Relaxed structures: YScZn6

In YScZn6, one Zn atom in 24 (next to 2 Sc, 2 Y and 10 Zn) was replaced by Li, Ag or Au. All runs used one cell of 32 atoms, in which the atoms and the lattice relaxed.

YScZn6 (P4/mmm), relaxed in HISS:
{"group": "P4/mmm", "cell": {"a": 4.582, "c": 6.502}, "sites": [["Sc", "1d", 0.5, 0.5, 0.5], ["Y", "1a", 0, 0, 0], ["Zn", "1b", 0, 0, 0.5], ["Zn", "1c", 0.5, 0.5, 0], ["Zn", "4i", 0, 0.5, 0.2647]]}

Li substituting for Zn (next to 2 Sc, 2 Y and 10 Zn) in YScZn6 (P4/mmm), 1 in 24, relaxed in r2SCAN:
32
Lattice="0 9.0971 0 -9.0847 0 0 -4.5423 4.5486 6.454" pbc="T T T"
Zn -6.82 2.274 0.001
Zn -2.265 2.274 0.001
Y -4.542 4.555 0.01
Zn -6.809 6.823 0.003
Zn -2.275 6.823 0.003
Y -4.542 9.091 0.01
Li -9.085 2.274 1.674
Zn -4.542 2.274 1.722
Zn -6.844 4.508 1.718
Zn -2.241 4.508 1.718
Zn -9.085 6.823 1.746
Zn -4.542 6.823 1.693
Zn -6.844 9.138 1.718
Zn -2.241 9.138 1.718
Zn -9.085 4.524 3.216
Zn -4.542 4.56 3.225
Sc -6.784 6.823 3.204
Sc -2.301 6.823 3.204
Zn -9.085 9.121 3.216
Zn -4.542 9.086 3.225
Sc -11.368 11.371 3.258
Sc -6.801 11.371 3.258
Zn -11.348 4.566 4.736
Zn -6.821 4.566 4.736
Zn -9.085 6.823 4.721
Zn -11.348 9.08 4.736
Zn -6.821 9.08 4.736
Zn -9.085 11.371 4.72
Zn -4.542 11.371 4.731
Zn -4.542 6.823 4.81
Y -4.542 9.134 6.443
Y -4.542 13.609 6.443

Li substituting for Zn (next to 2 Sc, 2 Y and 10 Zn) in YScZn6 (P4/mmm), 1 in 24, relaxed in PBEsol:
32
Lattice="0 9.0249 0 -9.0158 0 0 -4.5079 4.5124 6.4026" pbc="T T T"
Zn -6.768 2.256 0.002
Zn -2.248 2.256 0.002
Y -4.508 4.519 0.009
Zn -6.759 6.769 0.003
Zn -2.257 6.769 0.003
Y -4.508 9.019 0.009
Li -9.016 2.256 1.661
Zn -4.508 2.256 1.702
Zn -6.791 4.474 1.699
Zn -2.225 4.474 1.699
Zn -9.016 6.769 1.725
Zn -4.508 6.769 1.678
Zn -6.791 9.064 1.699
Zn -2.225 9.064 1.699
Zn -9.016 4.489 3.19
Zn -4.508 4.523 3.2
Sc -6.735 6.769 3.181
Sc -2.281 6.769 3.181
Zn -9.016 9.049 3.19
Zn -4.508 9.015 3.2
Sc -11.283 11.281 3.23
Sc -6.749 11.281 3.23
Zn -11.262 4.528 4.704
Zn -6.769 4.528 4.704
Zn -9.016 6.769 4.689
Zn -11.262 9.009 4.704
Zn -6.769 9.009 4.704
Zn -9.016 11.281 4.685
Zn -4.508 11.281 4.699
Zn -4.508 6.769 4.772
Y -4.508 9.059 6.392
Y -4.508 13.503 6.392

Li substituting for Zn (next to 2 Sc, 2 Y and 10 Zn) in YScZn6 (P4/mmm), 1 in 24, relaxed in HSE06:
32
Lattice="0 9.1925 0 -9.1851 0 0 -4.5926 4.5963 6.5264" pbc="T T T"
Zn -6.9 2.298 0.008
Zn -2.285 2.298 0.008
Y -4.593 4.603 0.009
Zn -6.888 6.894 0.002
Zn -2.297 6.894 0.002
Y -4.593 9.185 0.009
Li -9.185 2.298 1.691
Zn -4.593 2.298 1.731
Zn -6.916 4.559 1.728
Zn -2.269 4.559 1.728
Zn -4.593 6.894 1.706
Zn -6.916 9.229 1.728
Zn -2.269 9.229 1.728
Zn -9.185 6.894 1.753
Zn -9.185 4.564 3.247
Sc -6.861 6.894 3.241
Sc -2.324 6.894 3.241
Zn -9.185 9.225 3.247
Zn -4.593 4.606 3.262
Zn -4.593 9.183 3.262
Sc -11.493 11.491 3.291
Sc -6.877 11.491 3.291
Zn -11.474 4.611 4.799
Zn -6.896 4.611 4.799
Zn -9.185 6.894 4.783
Zn -11.474 9.178 4.799
Zn -6.896 9.178 4.799
Zn -9.185 11.491 4.781
Zn -4.593 11.491 4.795
Zn -4.593 6.894 4.865
Y -4.593 9.223 6.518
Y -4.593 13.758 6.518

Li substituting for Zn (next to 2 Sc, 2 Y and 10 Zn) in YScZn6 (P4/mmm), 1 in 24, relaxed in HISS:
32
Lattice="0 9.1625 0 -9.154 0 0 -4.577 4.5812 6.5047" pbc="T T T"
Zn -6.872 2.291 0.004
Zn -2.282 2.291 0.004
Y -4.577 4.588 0.009
Zn -6.865 6.872 0.002
Zn -2.289 6.872 0.002
Y -4.577 9.156 0.009
Li -9.154 2.291 1.683
Zn -4.577 2.291 1.728
Zn -6.891 4.547 1.723
Zn -2.263 4.547 1.723
Zn -9.154 6.872 1.747
Zn -4.577 6.872 1.701
Zn -6.891 9.197 1.723
Zn -2.263 9.197 1.723
Zn -9.154 4.553 3.239
Sc -6.839 6.872 3.233
Sc -2.315 6.872 3.233
Zn -9.154 9.191 3.239
Zn -4.577 4.59 3.252
Zn -4.577 9.153 3.252
Sc -11.451 11.453 3.276
Sc -6.857 11.453 3.276
Zn -11.436 4.594 4.782
Zn -6.872 4.594 4.782
Zn -9.154 6.872 4.768
Zn -4.577 6.872 4.847
Zn -11.436 9.15 4.782
Zn -6.872 9.15 4.782
Zn -9.154 11.453 4.768
Zn -4.577 11.453 4.778
Y -4.577 9.191 6.498
Y -4.577 13.716 6.498

Ag substituting for Zn (next to 2 Sc, 2 Y and 10 Zn) in YScZn6 (P4/mmm), 1 in 24, relaxed in r2SCAN:
32
Lattice="0 9.1154 0 -9.1014 0 0 -4.5507 4.5577 6.4702" pbc="T T T"
Y -4.551 4.578 0.013
Zn -6.818 6.837 0.003
Zn -2.283 6.837 0.003
Y -4.551 9.095 0.013
Ag -9.101 2.279 1.733
Zn -4.551 2.279 1.699
Zn -6.848 4.526 1.722
Zn -2.254 4.526 1.722
Zn -9.101 6.837 1.727
Zn -4.551 6.837 1.714
Zn -6.848 9.147 1.722
Zn -2.254 9.147 1.722
Zn -4.551 4.563 3.228
Sc -6.809 6.837 3.205
Sc -2.292 6.837 3.205
Zn -4.551 9.11 3.228
Zn -9.101 4.597 3.251
Zn -9.101 9.076 3.251
Sc -6.778 11.394 3.287
Sc -2.323 11.394 3.287
Zn -11.363 4.583 4.749
Zn -6.84 4.583 4.749
Zn -11.363 9.09 4.749
Zn -6.84 9.09 4.749
Zn -9.101 11.394 4.728
Zn -9.101 6.837 4.758
Zn -4.551 6.837 4.774
Zn -4.551 11.394 4.762
Zn -11.366 6.837 6.448
Zn -6.836 6.837 6.448
Y -4.551 9.158 6.44
Y -4.551 13.63 6.44

Ag substituting for Zn (next to 2 Sc, 2 Y and 10 Zn) in YScZn6 (P4/mmm), 1 in 24, relaxed in PBEsol:
32
Lattice="0 9.0437 0 -9.0315 0 0 -4.5158 4.5219 6.419" pbc="T T T"
Y -4.516 4.542 0.012
Zn -6.766 6.783 0.003
Zn -2.265 6.783 0.003
Y -4.516 9.024 0.012
Ag -9.032 2.261 1.716
Zn -4.516 2.261 1.68
Zn -6.796 4.491 1.703
Zn -2.236 4.491 1.703
Zn -9.032 6.783 1.708
Zn -4.516 6.783 1.698
Zn -6.796 9.075 1.703
Zn -2.236 9.075 1.703
Zn -4.516 4.526 3.202
Zn -9.032 4.56 3.225
Sc -6.758 6.783 3.182
Sc -2.274 6.783 3.182
Zn -9.032 9.006 3.225
Zn -4.516 9.039 3.202
Sc -6.725 11.305 3.258
Sc -2.306 11.305 3.258
Zn -11.276 4.546 4.716
Zn -6.787 4.546 4.716
Zn -9.032 6.783 4.726
Zn -4.516 6.783 4.739
Zn -11.276 9.02 4.716
Zn -6.787 9.02 4.716
Zn -9.032 11.305 4.691
Zn -4.516 11.305 4.728
Zn -11.281 6.783 6.4
Zn -6.782 6.783 6.4
Y -4.516 9.085 6.389
Y -4.516 13.525 6.389

Ag substituting for Zn (next to 2 Sc, 2 Y and 10 Zn) in YScZn6 (P4/mmm), 1 in 24, relaxed in HSE06:
32
Lattice="0 9.2104 0 -9.2006 0 0 -4.6003 4.6052 6.5424" pbc="T T T"
Y -4.6 4.626 0.012
Zn -6.894 6.908 0.001
Zn -2.306 6.908 0.001
Y -4.6 9.19 0.012
Ag -9.201 2.303 1.746
Zn -4.6 2.303 1.711
Zn -6.92 4.577 1.731
Zn -2.28 4.577 1.731
Zn -9.201 6.908 1.738
Zn -4.6 6.908 1.725
Zn -6.92 9.238 1.731
Zn -2.28 9.238 1.731
Sc -6.883 6.908 3.243
Sc -2.318 6.908 3.243
Zn -9.201 4.637 3.283
Zn -4.6 4.609 3.265
Zn -9.201 9.179 3.283
Zn -4.6 9.206 3.265
Sc -6.856 11.513 3.318
Sc -2.345 11.513 3.318
Zn -11.488 4.628 4.811
Zn -6.913 4.628 4.811
Zn -9.201 6.908 4.819
Zn -4.6 6.908 4.833
Zn -11.488 9.188 4.811
Zn -6.913 9.188 4.811
Zn -9.201 11.513 4.789
Zn -4.6 11.513 4.821
Zn -11.496 6.908 6.527
Zn -6.905 6.908 6.527
Y -4.6 9.25 6.514
Y -4.6 13.776 6.514

Ag substituting for Zn (next to 2 Sc, 2 Y and 10 Zn) in YScZn6 (P4/mmm), 1 in 24, relaxed in HISS:
32
Lattice="0 9.1808 0 -9.17 0 0 -4.585 4.5904 6.521" pbc="T T T"
Y -4.585 4.612 0.013
Zn -6.871 6.886 0.001
Zn -2.299 6.886 0.001
Y -4.585 9.16 0.013
Ag -9.17 2.295 1.739
Zn -4.585 2.295 1.706
Zn -6.897 4.562 1.727
Zn -2.273 4.562 1.727
Zn -9.17 6.886 1.733
Zn -4.585 6.886 1.72
Zn -6.897 9.209 1.727
Zn -2.273 9.209 1.727
Sc -6.859 6.886 3.232
Sc -2.311 6.886 3.232
Zn -9.17 4.624 3.273
Zn -4.585 4.594 3.254
Zn -9.17 9.147 3.273
Zn -4.585 9.177 3.254
Sc -6.832 11.476 3.309
Sc -2.338 11.476 3.309
Zn -11.45 4.613 4.794
Zn -6.89 4.613 4.794
Zn -9.17 6.886 4.803
Zn -4.585 6.886 4.818
Zn -11.45 9.158 4.794
Zn -6.89 9.158 4.794
Zn -9.17 11.476 4.774
Zn -4.585 11.476 4.805
Zn -11.455 6.886 6.504
Zn -6.885 6.886 6.504
Y -4.585 9.222 6.492
Y -4.585 13.73 6.492

Au substituting for Zn (next to 2 Sc, 2 Y and 10 Zn) in YScZn6 (P4/mmm), 1 in 24, relaxed in r2SCAN:
32
Lattice="0 9.1151 0 -9.1041 0 0 -4.552 4.5575 6.4709" pbc="T T T"
Y -4.552 4.581 0.01
Y -4.552 9.091 0.01
Zn -4.552 2.279 1.69
Zn -6.837 4.542 1.722
Zn -2.267 4.542 1.722
Zn -9.104 6.836 1.705
Zn -4.552 6.836 1.727
Zn -6.837 9.131 1.722
Zn -2.267 9.131 1.722
Au -9.104 2.279 1.768
Zn -4.552 4.554 3.23
Sc -6.824 6.836 3.211
Sc -2.28 6.836 3.211
Zn -4.552 9.119 3.23
Zn -9.104 4.62 3.258
Zn -9.104 9.053 3.258
Sc -6.787 11.394 3.272
Sc -2.318 11.394 3.272
Zn -11.37 4.578 4.75
Zn -6.839 4.578 4.75
Zn -4.552 6.836 4.734
Zn -11.37 9.095 4.75
Zn -6.839 9.095 4.75
Zn -9.104 11.394 4.728
Zn -9.104 6.836 4.773
Zn -4.552 11.394 4.779
Zn -11.362 6.836 6.441
Zn -6.846 6.836 6.441
Y -4.552 4.545 6.451
Y -4.552 9.127 6.451
Zn -11.377 11.394 6.469
Zn -6.831 11.394 6.469

Au substituting for Zn (next to 2 Sc, 2 Y and 10 Zn) in YScZn6 (P4/mmm), 1 in 24, relaxed in PBEsol:
32
Lattice="0 9.0449 0 -9.034 0 0 -4.517 4.5225 6.4199" pbc="T T T"
Y -4.517 4.546 0.01
Y -4.517 9.022 0.01
Au -9.034 2.261 1.744
Zn -4.517 2.261 1.673
Zn -6.787 4.505 1.704
Zn -2.247 4.505 1.704
Zn -9.034 6.784 1.69
Zn -4.517 6.784 1.708
Zn -6.787 9.063 1.704
Zn -2.247 9.063 1.704
Zn -4.517 4.519 3.204
Zn -9.034 4.582 3.232
Sc -6.77 6.784 3.186
Sc -2.264 6.784 3.186
Zn -9.034 8.985 3.232
Zn -4.517 9.049 3.204
Sc -6.732 11.306 3.247
Sc -2.302 11.306 3.247
Zn -11.282 4.542 4.717
Zn -6.786 4.542 4.717
Zn -9.034 6.784 4.74
Zn -4.517 6.784 4.705
Zn -11.282 9.025 4.717
Zn -6.786 9.025 4.717
Zn -9.034 11.306 4.692
Zn -4.517 11.306 4.742
Y -4.517 4.507 6.398
Zn -11.277 6.784 6.394
Zn -6.791 6.784 6.394
Y -4.517 9.061 6.398
Zn -11.288 11.306 6.418
Zn -6.78 11.306 6.418

Au substituting for Zn (next to 2 Sc, 2 Y and 10 Zn) in YScZn6 (P4/mmm), 1 in 24, relaxed in HSE06:
32
Lattice="0 9.2057 0 -9.2005 0 0 -4.6002 4.6028 6.5421" pbc="T T T"
Y -4.6 4.627 0.009
Y -4.6 9.181 0.009
Zn -4.6 2.301 1.701
Zn -6.908 4.59 1.73
Zn -2.292 4.59 1.73
Zn -9.2 6.904 1.712
Zn -4.6 6.904 1.74
Zn -6.908 9.218 1.73
Zn -2.292 9.218 1.73
Au -9.2 2.301 1.784
Sc -6.898 6.904 3.249
Sc -2.302 6.904 3.249
Zn -4.6 4.595 3.266
Zn -9.2 4.657 3.288
Zn -9.2 9.151 3.288
Zn -4.6 9.213 3.266
Sc -6.866 11.507 3.3
Sc -2.334 11.507 3.3
Zn -11.492 4.62 4.812
Zn -6.909 4.62 4.812
Zn -9.2 6.904 4.836
Zn -4.6 6.904 4.79
Zn -11.492 9.189 4.812
Zn -6.909 9.189 4.812
Zn -9.2 11.507 4.785
Zn -4.6 11.507 4.838
Y -4.6 4.598 6.527
Zn -11.494 6.904 6.525
Zn -6.907 6.904 6.525
Y -4.6 9.211 6.527
Zn -11.498 11.507 6.538
Zn -6.903 11.507 6.538

Au substituting for Zn (next to 2 Sc, 2 Y and 10 Zn) in YScZn6 (P4/mmm), 1 in 24, relaxed in HISS:
32
Lattice="0 9.1754 0 -9.1692 0 0 -4.5846 4.5877 6.521" pbc="T T T"
Y -4.585 4.613 0.01
Y -4.585 9.15 0.01
Zn -4.585 2.294 1.695
Zn -6.886 4.574 1.726
Zn -2.283 4.574 1.726
Zn -9.169 6.882 1.708
Zn -4.585 6.882 1.735
Zn -6.886 9.189 1.726
Zn -2.283 9.189 1.726
Au -9.169 2.294 1.78
Sc -6.874 6.882 3.237
Sc -2.296 6.882 3.237
Zn -9.169 4.643 3.277
Zn -4.585 4.58 3.256
Zn -9.169 9.12 3.277
Zn -4.585 9.183 3.256
Sc -6.84 11.469 3.292
Sc -2.329 11.469 3.292
Zn -11.452 4.606 4.796
Zn -6.887 4.606 4.796
Zn -9.169 6.882 4.82
Zn -4.585 6.882 4.774
Zn -11.452 9.157 4.796
Zn -6.887 9.157 4.796
Zn -9.169 11.469 4.768
Zn -4.585 11.469 4.822
Y -4.585 4.581 6.504
Zn -11.454 6.882 6.502
Zn -6.884 6.882 6.502
Y -4.585 9.183 6.504
Zn -11.458 11.469 6.517
Zn -6.88 11.469 6.517
